Relaxed structures: Cd5HgS6

One point defect at a time was put into Cd5HgS6: S vacancy (site 1 of 6); S vacancy (site 2 of 6); Cd vacancy (site 4 of 5). The perfect cell has 36 atoms. Its lattice was held, and the atoms relaxed.

A neutral S vacancy (site 1 of 6) in Cd5HgS6 (P3m1), 36-atom cell, relaxed in PBEsol:
{"group": "P31m", "cell": {"a": 7.154, "c": 20.156}, "sites": [["Cd", "1a", 0, 0, 0.4992], ["Cd", "1a", 0, 0, 0.7991], ["Cd", "2b", "1/3", "2/3", 0.5109], ["Cd", "2b", "1/3", "2/3", 0.8332], ["Cd", "3c", 0, 0.6604, 0.3364], ["Cd", "3c", 0, 0.6755, 0.9927], ["Cd", "3c", 0, 0.7049, 0.6775], ["Hg", "1a", 0, 0, 0.1701], ["Hg", "2b", "1/3", "2/3", 0.1605], ["S", "1a", 0, 0, 0.0415], ["S", "1a", 0, 0, 0.3745], ["S", "2b", "1/3", "2/3", 0.0335], ["S", "2b", "1/3", "2/3", 0.3829], ["S", "2b", "1/3", "2/3", 0.7068], ["S", "3c", 0, 0.6616, 0.2095], ["S", "3c", 0, 0.6761, 0.5504], ["S", "3c", 0, 0.6842, 0.8658]]}

A neutral S vacancy (site 2 of 6) in Cd5HgS6 (P3m1), 36-atom cell, relaxed in PBEsol:
{"group": "P31m", "cell": {"a": 7.154, "c": 20.156}, "sites": [["Cd", "1a", 0, 0, 0.3365], ["Cd", "1a", 0, 0, 0.6657], ["Cd", "1a", 0, 0, 0.9655], ["Cd", "2b", "1/3", "2/3", 0.3299], ["Cd", "2b", "1/3", "2/3", 0.6771], ["Cd", "2b", "1/3", "2/3", 0.9994], ["Cd", "3c", 0, 0.2953, 0.8438], ["Cd", "3c", 0, 0.3393, 0.5026], ["Hg", "3c", 0, 0.3256, 0.1592], ["S", "1a", 0, 0, 0.2096], ["S", "1a", 0, 0, 0.541], ["S", "2b", "1/3", "2/3", 0.203], ["S", "2b", "1/3", "2/3", 0.549], ["S", "2b", "1/3", "2/3", 0.8731], ["S", "3c", 0, 0.3161, 0.0318], ["S", "3c", 0, 0.324, 0.7167], ["S", "3c", 0, 0.3371, 0.3758]]}

A neutral Cd vacancy (site 4 of 5) in Cd5HgS6 (P3m1), 36-atom cell, spin-polarized, relaxed in PBEsol:
{"group": "P31m", "cell": {"a": 7.154, "c": 20.156}, "sites": [["Cd", "1a", 0, 0, 0], ["Cd", "1a", 0, 0, 0.6649], ["Cd", "2b", "1/3", "2/3", 0.0021], ["Cd", "2b", "1/3", "2/3", 0.3387], ["Cd", "2b", "1/3", "2/3", 0.6636], ["Cd", "3c", 0, 0.3315, 0.4938], ["Cd", "3c", 0, 0.3345, 0.8327], ["Hg", "3c", 0, 0.3191, 0.1713], ["S", "1a", 0, 0, 0.2201], ["S", "1a", 0, 0, 0.54], ["S", "1a", 0, 0, 0.8743], ["S", "2b", "1/3", "2/3", 0.2091], ["S", "2b", "1/3", "2/3", 0.5384], ["S", "2b", "1/3", "2/3", 0.8758], ["S", "3c", 0, 0.3226, 0.3703], ["S", "3c", 0, 0.332, 0.0431], ["S", "3c", 0, 0.3342, 0.7072]]}
